Computed properties of CoVO3 (Cmcm)

CoVO3 was derived from MgVO3 (Cmc21) by replacing Mg by Cu, then replacing Cu by Co.

How was it computed?
Our DFT code relaxed the cell in r2SCAN, with our DFT code's soft PAW datasets, plane waves to 500 eV, Gaussian smearing of 0.1 eV. That geometry also served for PBEsol+SOC (VASP). A copy was also relaxed with the hybrid HSE06 (our DFT code).

Computing times, on virtual CPUs of a shared AMD EPYC server
Method | k-points | One run
r2SCAN (our DFT code) | 7×7×6 | 1.7 min on 1 CPU
PBEsol+SOC (VASP) | 7×7×6 | not given
r2SCAN (our DFT code, second run) | 7×7×6 | 60 s on 1 CPU
MVS (VASP) | 7×7×6 | not given
HISS (our DFT code) | 7×7×6 | 79 s on 12 CPUs
HSE06 (our DFT code) | 7×7×6 | 78 s on 12 CPUs
PBEsol+DMFT (w2dynamics) | 6×8×8 | not given
One run is the wall time to compute the 10-atom cell from scratch, at fixed geometry with those k-points, plus any analysis of its bands, orbitals and charges, which differs between methods. DMFT's k-points and times are for primitive cells, which can have fewer atoms, and one run covers its bands and all the iterations of its loop.

The spins were started parallel, and another order may lie lower.

What does the calculation predict?
Property | Method and value
Band gap (eV) | r2SCAN gives 0.96, HSE06 gives 3.59, PBEsol+SOC gives 0.00
Formation energy (eV/atom) | r2SCAN gives −2.014, HSE06 gives −2.236
Spin moment per atom (μB) | r2SCAN gives 0.80, HSE06 gives 0.80, PBEsol+SOC gives 0.66
Volume per atom (Å³) | r2SCAN gives 13.86, HSE06 gives 14.00

In r2SCAN the valence edge is mainly V d; the conduction edge is mainly Co d and V d. The hybrid HISS in our DFT code disagrees on the band gap, giving 4.77 eV. Local-orbital LDA in the program CP2K has no result, as it didn't converge within the allowed steps. Dynamical mean-field theory (PBEsol+DMFT in w2dynamics; U = 8.1 eV and J = 0.88 eV on Co d; U = 5.8 eV and J = 0.64 eV on V d; a static U of 8 eV on O p) describes the paramagnet at 600 K. Such results depend on U and J, and a gap is typically 0.6 eV off. The paramagnet is an insulator, whose states are 88% Co and V d just below the gap and 81% just above. It has a gap of about 1.7 eV and unscreened d moments of up to 2.9 μB.

What is known of its stability?
At 0 K, r2SCAN finds no imaginary vibration at the zone centre, though HSE06 finds almost no stiffness against one strain.

Where are the atoms?
data_CoVO3
_symmetry_space_group_name_H-M 'Cmcm'
_symmetry_Int_Tables_number 63
_cell_length_a 5.312
_cell_length_b 9.955
_cell_length_c 5.243
_cell_angle_alpha 90
_cell_angle_beta 90
_cell_angle_gamma 90
loop_
_atom_site_label
_atom_site_fract_x
_atom_site_fract_y
_atom_site_fract_z
O1 0 0.2614 0.25
O2 0.2654 0 0
Co1 0 0.0703 0.25
V1 0 0.4275 0.25